Mg2Ti3FeC (Fd-3m)

The starting structure is that of Ti3NiAl2C (Fd-3m), with Ni replaced by Fe, and Al replaced by Mg.

Method
VASP relaxed the atoms and the lattice in PBE, with PBE PAW potentials (C, Mg, Ti_pv, Fe_pv), a 520 eV cutoff, Gaussian smearing of 0.1 eV and 4×4×4 k-points along the computed cell's own vectors. The spins are collinear and spin–orbit coupling is left out, so no moment has an orbital part. An atom's moment is the part within a sphere round it, so the atoms' moments needn't add up to the cell's. In a test, such moments on V to Ni lay typically 0.2 to 0.4 μB from measured ordered moments. In a test, a search of spin orders like the one below ended with antiparallel spins for three in four known antiferromagnets, and with parallel ones for seven in eight ferromagnets.

Computing times, on virtual CPUs of a shared Intel Xeon server
Method | k-points | Work | Runs | Total CPU time
PBE (VASP) | 4×4×4 | 1 cell of 28 atoms, relaxed | 5 | 3.3 h
A total includes any relaxation, mostly from another method's geometry, and further runs for band edges, spin states, other properties or references, whose cells and meshes can differ.

A machine-learned potential finds that the relaxed structure, once disturbed, distorts and gains about 23 meV per atom or more. The PBE formation energy is against the pure elements, each relaxed by the same method, and has no fitted corrections. In a test on known compounds, such values lay typically 0.05 eV per atom from measured enthalpies, and over 0.18 in one case of ten. It doesn't show whether the crystal is stable against other compounds.

Structure
The crystal is cubic (Fd-3m). Its 28-atom cell in JSON:
{"lattice_angstrom": [[0.0, 5.9244, 5.9244], [5.9244, 0.0, 5.9244], [5.9244, 5.9244, 0.0]], "species": ["C", "C", "C", "C", "Mg", "Mg", "Mg", "Mg", "Mg", "Mg", "Mg", "Mg", "Ti", "Ti", "Ti", "Ti", "Ti", "Ti", "Ti", "Ti", "Ti", "Ti", "Ti", "Ti", "Fe", "Fe", "Fe", "Fe"], "fractional": [[0.125, 0.625, 0.125], [0.125, 0.125, 0.625], [0.625, 0.125, 0.125], [0.125, 0.125, 0.125], [0.4143, 0.757, 0.4143], [0.8357, 0.8357, 0.493], [0.493, 0.8357, 0.8357], [0.8357, 0.8357, 0.8357], [0.757, 0.4143, 0.4143], [0.4143, 0.4143, 0.4143], [0.4143, 0.4143, 0.757], [0.8357, 0.493, 0.8357], [0.433, 0.433, 0.067], [0.183, 0.817, 0.817], [0.817, 0.183, 0.183], [0.183, 0.183, 0.817], [0.183, 0.817, 0.183], [0.817, 0.183, 0.817], [0.067, 0.433, 0.067], [0.067, 0.433, 0.433], [0.433, 0.067, 0.067], [0.433, 0.067, 0.433], [0.817, 0.817, 0.183], [0.067, 0.067, 0.433], [0.625, 0.125, 0.625], [0.625, 0.625, 0.125], [0.125, 0.625, 0.625], [0.625, 0.625, 0.625]]}

Spin moments in μB, in the same order of atoms:
PBE: 0.00 0.00 0.00 0.00 −0.01 −0.01 −0.01 −0.01 −0.01 −0.01 −0.01 −0.01 −0.17 −0.17 −0.17 −0.17 −0.17 −0.17 −0.17 −0.17 −0.17 −0.17 −0.17 −0.17 2.15 2.15 2.15 2.15

Results
Property | Method and value
Net spin moment of the 28-atom cell | PBE gives 5.85 μB
Formation energy | PBE gives −0.040 eV/atom
Volume | PBE gives 14.85 Å³ per atom

In PBE the state given has parallel spins, and no gap or one of under 0.1 eV. Its spins started with sizes of 3 μB on Fe. The crystal was first relaxed from a start with parallel spins, and two other patterns of signs were then tried at that geometry. The first state is the one given. The nearest other had antiparallel spins that don't cancel, with a net moment of 2.66 μB for this cell, and lay 10 meV per atom of Fe above it. So small a difference leaves the true order open. The relaxation kept the symmetry of the atoms and their starting spins. Any distortions of under 0.02 Å were then averaged out.